Relaxed structures: AgNi3In

In AgNi3In, a fraction x of the Ag atoms was replaced by Au. Every composition used one cell of 10 atoms with 2 of these sites, and the atoms and the lattice relaxed.

AgNi3In (C2/m), spin-polarized, relaxed in LDA (SIESTA):
{"group": "C2/m", "cell": {"a": 12.17, "b": 4.851, "c": 4.612, "beta": 103.52}, "sites": [["Ag", "4i", 0.0598, 0.5, 0.286], ["In", "4i", 0.1953, 0, 0.3673], ["Ni", "2a", 0, 0, 0], ["Ni", "2c", 0, 0, 0.5], ["Ni", "8j", 0.15, 0.2534, 0.843]]}

AgAuNi6In2 (Cm), relaxed in LDA (SIESTA):
{"group": "Cm", "cell": {"a": 12.212, "b": 4.848, "c": 4.608, "beta": 103.58}, "sites": [["Ag", "2a", 0.4377, 0, 0.7129], ["Au", "2a", 0.0596, 0.5, 0.2864], ["In", "2a", 0.1959, 0, 0.367], ["In", "2a", 0.305, 0.5, 0.6324], ["Ni", "2a", 0.0003, 0, 0.001], ["Ni", "2a", 0.0004, 0, 0.5003], ["Ni", "4b", 0.1501, 0.2547, 0.8432], ["Ni", "4b", 0.3505, 0.2461, 0.1568]]}

AuNi3In (C2/m), relaxed in LDA (SIESTA):
{"group": "C2/m", "cell": {"a": 12.272, "b": 4.848, "c": 4.597, "beta": 103.62}, "sites": [["Au", "4i", 0.0626, 0.5, 0.2878], ["In", "4i", 0.1957, 0, 0.367], ["Ni", "2a", 0, 0, 0], ["Ni", "2c", 0, 0, 0.5], ["Ni", "8j", 0.1494, 0.2551, 0.8431]]}
